Relaxed structures: TaMoS4

Biaxial strain was applied to TaMoS4 in the (0001) plane. Positive strain is tensile. The atoms and the rest of the lattice relaxed, so that the only stress is the imposed one.

TaMoS4 (P-6m2), +1.2% biaxial strain in the (0001) plane, relaxed in PBE+D3(BJ) (VASP):
{"group": "P-6m2", "cell": {"a": 3.264, "c": 11.969}, "sites": [["Mo", "1e", "2/3", "1/3", 0], ["S", "2g", 0, 0, 0.1275], ["S", "2i", "2/3", "1/3", 0.368], ["Ta", "1b", 0, 0, 0.5]]}

TaMoS4 (P-6m2), +2.4% biaxial strain in the (0001) plane, relaxed in PBE+D3(BJ) (VASP):
{"group": "P-6m2", "cell": {"a": 3.302, "c": 11.937}, "sites": [["Mo", "1e", "2/3", "1/3", 0], ["S", "2g", 0, 0, 0.1269], ["S", "2i", "2/3", "1/3", 0.3688], ["Ta", "1b", 0, 0, 0.5]]}

TaMoS4 (P-6m2), +3.6% biaxial strain in the (0001) plane, relaxed in PBE+D3(BJ) (VASP):
{"group": "P-6m2", "cell": {"a": 3.341, "c": 11.903}, "sites": [["Mo", "1e", "2/3", "1/3", 0], ["S", "2g", 0, 0, 0.1263], ["S", "2i", "2/3", "1/3", 0.3695], ["Ta", "1b", 0, 0, 0.5]]}

TaMoS4 (P-6m2), +3.6% biaxial strain in the (0001) plane, other dimensions held, relaxed in PBE+D3(BJ) (VASP):
{"group": "P-6m2", "cell": {"a": 3.341, "c": 12.003}, "sites": [["Mo", "1e", "2/3", "1/3", 0], ["S", "2g", 0, 0, 0.1254], ["S", "2i", "2/3", "1/3", 0.3704], ["Ta", "1b", 0, 0, 0.5]]}
